Relaxed structures: NiWO4

Films of NiWO4 with (010) faces were cut to different thicknesses. Each has the bulk's composition, and bare surfaces. The in-plane lattice was held at the bulk's, and all atoms relaxed.

The (010) surface of NiWO4 (P2/c), 5.6 Å film, spin-polarized, not the ground state, relaxed in HSE06:
12
Lattice="4.9027 0.0062 0 -0.0047 4.6144 0 0 0 17.386" pbc="T T F"
O 2.499 1.373 6.296
O 4.851 3.251 6.296
W 3.675 2.312 7.182
Ni 1.226 0.002 7.693
O 4.6 1.109 8.163
O 2.75 3.515 8.163
O 2.148 1.106 9.223
O 0.298 3.512 9.223
Ni 3.677 0.005 9.693
W 1.223 2.309 10.204
O 0.047 1.369 11.09
O 2.399 3.248 11.09

The (010) surface of NiWO4 (P2/c), 5.6 Å film, spin-polarized, not the ground state, relaxed in PBEsol:
12
Lattice="4.8932 0 0 -0.0104 4.5305 0 0 0 17.386" pbc="T T F"
O 2.472 1.309 6.317
O 4.857 3.221 6.317
W 3.665 2.265 7.2
Ni 1.223 0 7.703
O 4.606 1.072 8.194
O 2.724 3.459 8.194
O 2.159 1.072 9.192
O 0.277 3.459 9.192
Ni 3.67 0 9.683
W 1.218 2.265 10.186
O 0.025 1.309 11.069
O 2.411 3.221 11.069

The (010) surface of NiWO4 (P2/c), 5.6 Å film, spin-polarized, not the ground state, relaxed in r2SCAN:
12
Lattice="4.9027 -0.001 0 -0.0114 4.5828 0 0 0 17.386" pbc="T T F"
O 2.481 1.337 6.315
O 4.861 3.245 6.315
W 3.671 2.291 7.196
Ni 1.226 0 7.681
O 4.604 1.09 8.18
O 2.738 3.491 8.18
O 2.153 1.091 9.206
O 0.287 3.492 9.206
Ni 3.677 -0.001 9.705
W 1.22 2.291 10.19
O 0.03 1.337 11.071
O 2.41 3.245 11.071

The (010) surface of NiWO4 (P2/c), 11.2 Å film, spin-polarized, not the ground state, relaxed in HSE06:
24
Lattice="4.9027 0.0062 0 -0.0047 4.6144 0 0 0 23.0096" pbc="T T F"
O 2.455 1.396 6.212
O 4.894 3.228 6.212
W 3.675 2.312 7.066
Ni 1.226 0.002 7.713
O 4.541 1.075 8.052
O 2.808 3.549 8.052
O 1.997 1.148 9.345
O 0.45 3.47 9.345
Ni 3.677 0.005 9.591
W 1.223 2.309 10.471
O 4.59 1.303 10.91
O 2.759 3.321 10.91
O 2.139 1.299 12.1
O 0.308 3.318 12.1
W 3.675 2.312 12.539
Ni 1.226 0.002 13.419
O 4.448 1.151 13.664
O 2.901 3.473 13.664
O 2.09 1.072 14.958
O 0.357 3.546 14.958
Ni 3.677 0.005 15.296
W 1.223 2.309 15.944
O 0.004 1.393 16.797
O 2.443 3.225 16.797

The (010) surface of NiWO4 (P2/c), 11.2 Å film, spin-polarized, not the ground state, relaxed in PBEsol:
24
Lattice="4.8932 0 0 -0.0104 4.5305 0 0 0 23.0096" pbc="T T F"
O 2.427 1.335 6.25
O 0.009 3.195 6.25
W 3.665 2.265 7.1
Ni 1.223 0 7.768
O 4.547 1.038 8.1
O 2.782 3.493 8.1
O 2.012 1.098 9.343
O 0.424 3.433 9.343
Ni 3.67 0 9.58
W 1.218 2.265 10.489
O 4.553 1.247 10.905
O 2.776 3.284 10.905
O 2.106 1.247 12.104
O 0.33 3.284 12.104
W 3.665 2.265 12.521
Ni 1.223 0 13.429
O 4.458 1.098 13.667
O 2.871 3.433 13.667
O 2.1 1.038 14.91
O 0.336 3.493 14.91
Ni 3.67 0 15.241
W 1.218 2.265 15.909
O 4.874 1.335 16.759
O 2.455 3.195 16.759

The (010) surface of NiWO4 (P2/c), 11.2 Å film, spin-polarized, not the ground state, relaxed in r2SCAN:
24
Lattice="4.9027 -0.001 0 -0.0114 4.5828 0 0 0 23.0096" pbc="T T F"
O 2.436 1.356 6.244
O 0.004 3.226 6.244
W 3.671 2.291 7.086
Ni 1.226 0 7.715
O 4.547 1.059 8.076
O 2.796 3.522 8.076
O 2.006 1.126 9.335
O 0.434 3.457 9.335
Ni 3.677 -0.001 9.591
W 1.22 2.291 10.467
O 4.58 1.272 10.908
O 2.763 3.309 10.908
O 2.128 1.273 12.101
O 0.312 3.309 12.101
W 3.671 2.291 12.542
Ni 1.226 0 13.419
O 4.458 1.125 13.675
O 2.885 3.456 13.675
O 2.096 1.06 14.933
O 0.344 3.523 14.933
Ni 3.677 -0.001 15.295
W 1.22 2.291 15.924
O 4.888 1.356 16.765
O 2.455 3.226 16.765

The (010) surface of NiWO4 (P2/c), 16.9 Å film, spin-polarized, not the ground state, relaxed in HSE06:
36
Lattice="4.9027 0.0062 0 -0.0047 4.6144 0 0 0 28.6332" pbc="T T F"
O 2.454 1.395 6.186
O 4.895 3.228 6.186
W 3.675 2.312 7.038
Ni 1.226 0.002 7.689
O 4.541 1.075 8.024
O 2.808 3.549 8.024
O 1.996 1.146 9.323
O 0.45 3.472 9.323
Ni 3.677 0.005 9.561
W 1.223 2.309 10.449
O 4.586 1.306 10.878
O 2.764 3.317 10.878
O 2.125 1.303 12.085
O 0.322 3.314 12.085
W 3.675 2.312 12.502
Ni 1.226 0.002 13.41
O 4.421 1.128 13.615
O 2.928 3.496 13.615
O 1.97 1.124 15.018
O 0.477 3.493 15.018
Ni 3.677 0.005 15.224
W 1.223 2.309 16.131
O 4.576 1.306 16.548
O 2.773 3.318 16.548
O 2.134 1.303 17.756
O 0.312 3.314 17.756
W 3.675 2.312 18.185
Ni 1.226 0.002 19.072
O 4.448 1.149 19.31
O 2.902 3.475 19.31
O 2.09 1.072 20.609
O 0.357 3.546 20.609
Ni 3.677 0.005 20.945
W 1.223 2.309 21.595
O 0.003 1.392 22.448
O 2.444 3.225 22.448

The (010) surface of NiWO4 (P2/c), 16.9 Å film, spin-polarized, not the ground state, relaxed in PBEsol:
36
Lattice="4.8932 0 0 -0.0104 4.5305 0 0 0 28.6332" pbc="T T F"
O 2.428 1.336 6.247
O 0.008 3.195 6.247
W 3.665 2.265 7.097
Ni 1.223 0 7.772
O 4.547 1.038 8.097
O 2.782 3.493 8.097
O 2.011 1.097 9.346
O 0.425 3.433 9.346
Ni 3.67 0 9.576
W 1.218 2.265 10.493
O 4.549 1.25 10.898
O 2.78 3.281 10.898
O 2.095 1.248 12.116
O 0.341 3.282 12.116
W 3.665 2.265 12.51
Ni 1.223 0 13.453
O 4.437 1.079 13.643
O 2.892 3.452 13.643
O 1.991 1.079 14.99
O 0.446 3.451 14.99
Ni 3.67 0 15.18
W 1.218 2.265 16.123
O 4.541 1.249 16.517
O 2.788 3.282 16.517
O 2.103 1.25 17.735
O 0.334 3.281 17.735
W 3.665 2.265 18.14
Ni 1.223 0 19.057
O 4.457 1.097 19.287
O 2.872 3.433 19.287
O 2.101 1.038 20.536
O 0.335 3.493 20.536
Ni 3.67 0 20.861
W 1.218 2.265 21.536
O 4.874 1.336 22.386
O 2.455 3.195 22.386

The (010) surface of NiWO4 (P2/c), 16.9 Å film, spin-polarized, not the ground state, relaxed in r2SCAN:
36
Lattice="4.9027 -0.001 0 -0.0114 4.5828 0 0 0 28.6332" pbc="T T F"
O 2.436 1.356 6.223
O 0.004 3.226 6.223
W 3.671 2.291 7.064
Ni 1.226 0 7.698
O 4.547 1.06 8.055
O 2.795 3.522 8.055
O 2.005 1.124 9.32
O 0.435 3.458 9.32
Ni 3.677 -0.001 9.568
W 1.22 2.291 10.453
O 4.575 1.276 10.883
O 2.768 3.305 10.883
O 2.114 1.275 12.095
O 0.325 3.307 12.095
W 3.671 2.291 12.511
Ni 1.226 0 13.425
O 4.433 1.104 13.631
O 2.909 3.477 13.631
O 1.982 1.105 15.002
O 0.458 3.477 15.002
Ni 3.677 -0.001 15.208
W 1.22 2.291 16.122
O 4.566 1.275 16.539
O 2.777 3.306 16.539
O 2.123 1.277 17.751
O 0.317 3.306 17.751
W 3.671 2.291 18.18
Ni 1.226 0 19.066
O 4.457 1.124 19.313
O 2.886 3.457 19.313
O 2.096 1.06 20.578
O 0.344 3.522 20.578
Ni 3.677 -0.001 20.935
W 1.22 2.291 21.569
O 4.888 1.355 22.41
O 2.455 3.226 22.41
